Relaxed structures: H2MnSeO5

One point defect at a time was put into H2MnSeO5: H vacancy; Mn vacancy; Mn-on-Se antisite. The perfect cell has 36 atoms. Its lattice was held, and the atoms relaxed.

A neutral H vacancy in H2MnSeO5 (C2/c), 36-atom cell, spin-polarized, not the ground state, relaxed in r2SCAN:
35
Lattice="-7.0919 0 0.0049 0.0993 -4.1259 7.0721 0.0993 4.1259 7.0721" pbc="T T T"
O -5.506 -0.287 1.011
Se -4.417 0.674 1.764
H -1.471 0.559 2.09
O -3.272 -0.232 2.539
O -5.178 1.629 2.876
Mn -3.512 -2.072 3.555
O -5.481 -1.687 4.173
O -0.24 0.246 4.601
H -1.828 -0.442 5.111
Se -6.162 -0.707 5.297
O -2.531 -1.046 5.456
H -3.277 -0.473 5.75
O -4.965 0.245 5.941
O -6.855 -1.585 6.502
O -3.237 2.458 6.47
Mn -5.208 2.046 7.055
Mn -1.624 -2.101 7.222
O -0.079 1.648 7.636
O -3.561 -2.495 7.719
O -1.962 -0.191 8.151
H -3.572 0.35 8.551
Se -0.775 0.754 8.819
O -4.318 0.927 8.849
O -0.849 -2.788 8.891
H -5.063 0.348 9.14
O -6.698 -0.215 9.495
O -1.454 1.675 9.993
Mn 0.085 -2.099 10.468
O -1.759 -1.605 11.224
O -3.648 0.236 11.733
H -5.33 -0.472 11.927
O -6.083 -1.041 12.214
Se -2.456 -0.702 12.407
H -6.776 -0.435 12.576
O -1.289 0.264 13.08

A neutral H vacancy in H2MnSeO5 (C2/c), 36-atom cell, spin-polarized, not the ground state, relaxed in PBEsol:
35
Lattice="-6.9578 0 0.0034 0.0989 -4.1671 7.0731 0.0989 4.1671 7.0731" pbc="T T T"
O -5.424 -0.356 1.011
Se -4.331 0.629 1.756
H -1.533 0.611 2.119
O -3.15 -0.271 2.525
O -5.09 1.58 2.898
Mn -3.436 -2.085 3.554
O -5.348 -1.647 4.17
O -0.282 0.275 4.647
H -1.768 -0.455 5.12
Se -6.047 -0.688 5.323
O -2.495 -1.071 5.455
H -3.261 -0.487 5.745
O -4.836 0.271 5.98
O -6.726 -1.597 6.537
O -3.196 2.518 6.457
Mn -5.101 2.061 7.054
Mn -1.598 -2.122 7.22
O -0.063 1.641 7.617
O -3.488 -2.569 7.689
O -1.964 -0.205 8.163
H -3.454 0.4 8.557
Se -0.75 0.739 8.822
O -0.846 -2.81 8.899
O -4.225 0.987 8.853
H -4.992 0.396 9.14
O -6.513 -0.239 9.476
O -1.416 1.659 10.026
Mn 0.088 -2.12 10.467
O -1.724 -1.599 11.174
O -3.615 0.27 11.708
H -5.182 -0.489 11.931
O -5.955 -1.072 12.209
Se -2.406 -0.681 12.378
H -6.671 -0.457 12.567
O -1.215 0.286 13.044

A neutral Mn vacancy in H2MnSeO5 (C2/c), 36-atom cell, spin-polarized, not the ground state, relaxed in r2SCAN:
{"group": "P-1", "cell": {"a": 7.092, "b": 8.188, "c": 8.188, "alpha": 60.51, "beta": 89.34, "gamma": 89.34}, "sites": [["H", "2i", 0.0099, 0.0255, 0.1774], ["H", "2i", 0.1952, 0.9058, 0.7984], ["H", "2i", 0.2633, 0.5831, 0.6976], ["H", "2i", 0.4697, 0.53, 0.6538], ["Mn", "1e", 0.5, 0.5, 0], ["Mn", "2i", 0.2369, 0.2366, 0.7646], ["O", "2i", 0.0094, 0.677, 0.2194], ["O", "2i", 0.0676, 0.6878, 0.6492], ["O", "2i", 0.1157, 0.0156, 0.766], ["O", "2i", 0.2299, 0.4767, 0.1144], ["O", "2i", 0.237, 0.0938, 0.0617], ["O", "2i", 0.2518, 0.4151, 0.4642], ["O", "2i", 0.3103, 0.993, 0.419], ["O", "2i", 0.3695, 0.4862, 0.7486], ["O", "2i", 0.4391, 0.789, 0.8629], ["O", "2i", 0.4849, 0.1545, 0.7581], ["Se", "2i", 0.1038, 0.4604, 0.291], ["Se", "2i", 0.4037, 0.0395, 0.2228]]}

A neutral Mn vacancy in H2MnSeO5 (C2/c), 36-atom cell, spin-polarized, not the ground state, relaxed in PBEsol:
{"group": "P-1", "cell": {"a": 6.958, "b": 8.21, "c": 8.21, "alpha": 61.0, "beta": 89.33, "gamma": 89.33}, "sites": [["H", "2i", 0.0047, 0.0279, 0.1677], ["H", "2i", 0.217, 0.907, 0.8137], ["H", "2i", 0.2505, 0.5723, 0.7009], ["H", "2i", 0.4715, 0.5166, 0.6611], ["Mn", "1e", 0.5, 0.5, 0], ["Mn", "2i", 0.2399, 0.2347, 0.766], ["O", "2i", 0.0146, 0.6805, 0.2286], ["O", "2i", 0.0705, 0.6794, 0.6488], ["O", "2i", 0.127, 0.0154, 0.7746], ["O", "2i", 0.2208, 0.098, 0.0676], ["O", "2i", 0.2298, 0.4816, 0.1063], ["O", "2i", 0.2699, 0.4139, 0.4572], ["O", "2i", 0.3081, 0.9934, 0.4247], ["O", "2i", 0.3641, 0.4722, 0.7539], ["O", "2i", 0.4406, 0.7863, 0.8632], ["O", "2i", 0.4916, 0.1486, 0.7691], ["Se", "2i", 0.1099, 0.4658, 0.2893], ["Se", "2i", 0.396, 0.0415, 0.2251]]}

A neutral Mn-on-Se antisite in H2MnSeO5 (C2/c), 36-atom cell, spin-polarized, not the ground state, relaxed in r2SCAN:
36
Lattice="-7.0919 0 0.0049 0.0993 -4.1259 7.0721 0.0993 4.1259 7.0721" pbc="T T T"
O -5.54 -0.282 1.043
H -0.111 0.334 1.431
Se -4.382 0.68 1.734
O -0.851 0.905 1.745
H -1.57 0.309 2.057
O -3.242 -0.288 2.465
Mn -3.554 -2.033 3.572
Mn 0.045 1.993 3.567
O -5.355 -1.622 4.133
O -0.217 0.3 4.607
H -1.841 -0.315 4.99
O -2.585 -0.895 5.306
Mn -6.131 -0.703 5.308
H -3.329 -0.315 5.622
O -4.953 0.3 6.005
O -6.907 -1.622 6.484
O -3.259 2.546 6.484
Mn -1.616 -2.033 7.04
Mn -5.215 1.993 7.044
O -3.518 -2.558 7.651
O -0.074 1.66 7.776
O -1.928 -0.288 8.147
H -3.6 0.309 8.555
Se -0.788 0.68 8.877
O -4.319 0.905 8.867
H -5.059 0.334 9.181
O -6.722 -0.282 9.574
O -4.997 -2.465 9.908
O -1.553 1.568 10.033
O -1.812 -1.58 11.2
O -3.672 0.307 11.729
H -5.3 -0.342 12.08
O -6.032 -0.93 12.381
Se -2.486 -0.661 12.378
H -6.764 -0.342 12.681
O -1.3 0.307 13.027

A neutral Mn-on-Se antisite in H2MnSeO5 (C2/c), 36-atom cell, spin-polarized, not the ground state, relaxed in PBEsol:
36
Lattice="-6.9578 0 0.0034 0.0989 -4.1671 7.0731 0.0989 4.1671 7.0731" pbc="T T T"
O -5.48 -0.335 1.044
H -0.079 0.358 1.427
Se -4.302 0.639 1.729
O -0.836 0.941 1.74
H -1.578 0.335 2.043
O -3.13 -0.337 2.441
O -5.017 1.61 2.861
Mn -3.474 -2.045 3.579
Mn 0.035 1.999 3.571
O -5.223 -1.577 4.13
O -0.256 0.341 4.613
H -1.765 -0.318 4.994
O -2.535 -0.91 5.306
Mn -6.014 -0.662 5.308
H -3.305 -0.318 5.618
O -4.814 0.341 5.999
O -6.804 -1.577 6.485
O -3.206 2.617 6.503
Mn -1.596 -2.045 7.033
Mn -5.105 1.999 7.041
O -3.453 -2.623 7.626
O -0.053 1.61 7.751
O -1.94 -0.337 8.171
H -3.492 0.335 8.57
Se -0.768 0.639 8.883
O -4.234 0.941 8.872
H -4.991 0.358 9.185
O -6.548 -0.335 9.572
O -1.518 1.544 10.059
O -1.765 -1.55 11.182
O -3.644 0.354 11.737
H -5.165 -0.373 12.082
O -5.915 -0.974 12.381
Se -2.436 -0.625 12.379
H -6.665 -0.373 12.679
O -1.228 0.354 13.021
